Relaxed structures: HfNbCN

The amount of W in HfNbCN was varied, by putting it in place of one Nb atom in cells of 36 and 16 atoms. In each cell the atoms and the lattice relaxed.

HfNbCN (P3m1), relaxed in r2SCAN (VASP):
{"group": "P3m1", "cell": {"a": 3.116, "c": 5.429}, "sites": [["C", "1a", 0, 0, 0.494], ["Hf", "1b", "1/3", "2/3", 0.7441], ["N", "1a", 0, 0, 0.0038], ["Nb", "1c", "2/3", "1/3", 0.2581]]}

W substituting for Nb in HfNbCN (P3m1), 11.1% W, relaxed in r2SCAN (VASP):
{"group": "R3m", "cell": {"a": 9.31, "c": 16.328}, "sites": [["C", "9b", 0.1091, 0.2183, 0.3862], ["C", "9b", 0.1106, 0.5553, 0.7201], ["C", "9b", 0.1109, 0.5555, 0.3866], ["Hf", "9b", 0.2217, 0.4434, 0.4702], ["Hf", "9b", 0.2221, 0.4441, 0.8032], ["Hf", "9b", 0.2221, 0.4442, 0.1377], ["N", "9b", 0.1085, 0.217, 0.2246], ["N", "9b", 0.1103, 0.5552, 0.2238], ["N", "9b", 0.111, 0.2221, 0.89], ["Nb", "3a", 0, 0, 0.6415], ["Nb", "3a", 0, 0, 0.9745], ["Nb", "18c", 0.0013, 0.3339, 0.9745], ["W", "3a", 0, 0, 0.3096]]}

W substituting for Nb in HfNbCN (P3m1), 11.1% W, relaxed in PBEsol (VASP):
{"group": "R3m", "cell": {"a": 9.263, "c": 16.187}, "sites": [["C", "9b", 0.1092, 0.2185, 0.3858], ["C", "9b", 0.1107, 0.5553, 0.7197], ["C", "9b", 0.1109, 0.5554, 0.3861], ["Hf", "9b", 0.2217, 0.4434, 0.4705], ["Hf", "9b", 0.222, 0.444, 0.1383], ["Hf", "9b", 0.2221, 0.4442, 0.8035], ["N", "9b", 0.1085, 0.2171, 0.2253], ["N", "9b", 0.1103, 0.5552, 0.2244], ["N", "9b", 0.111, 0.2221, 0.8906], ["Nb", "3a", 0, 0, 0.6408], ["Nb", "3a", 0, 0, 0.9738], ["Nb", "18c", 0.0012, 0.3338, 0.9739], ["W", "3a", 0, 0, 0.3092]]}

W substituting for Nb in HfNbCN (P3m1), 25% W, relaxed in r2SCAN (VASP):
{"group": "P3m1", "cell": {"a": 6.178, "c": 5.459}, "sites": [["C", "1a", 0, 0, 0.5077], ["C", "3d", 0.0036, 0.5018, 0.5085], ["Hf", "1c", "2/3", "1/3", 0.2582], ["Hf", "3d", 0.1661, 0.3322, 0.2544], ["N", "1a", 0, 0, 0.9955], ["N", "3d", 0.006, 0.503, 0.9928], ["Nb", "3d", 0.3323, 0.1662, 0.7449], ["W", "1b", "1/3", "2/3", 0.7371]]}

W substituting for Nb in HfNbCN (P3m1), 25% W, relaxed in PBEsol (VASP):
{"group": "P3m1", "cell": {"a": 6.148, "c": 5.412}, "sites": [["C", "1c", "2/3", "1/3", 0.4913], ["C", "3d", 0.165, 0.3299, 0.4902], ["Hf", "1b", "1/3", "2/3", 0.7433], ["Hf", "3d", 0.334, 0.167, 0.7466], ["N", "1c", "2/3", "1/3", 0.0061], ["N", "3d", 0.1638, 0.3275, 0.009], ["Nb", "3d", 0.5006, 0.0013, 0.2536], ["W", "1a", 0, 0, 0.2611]]}
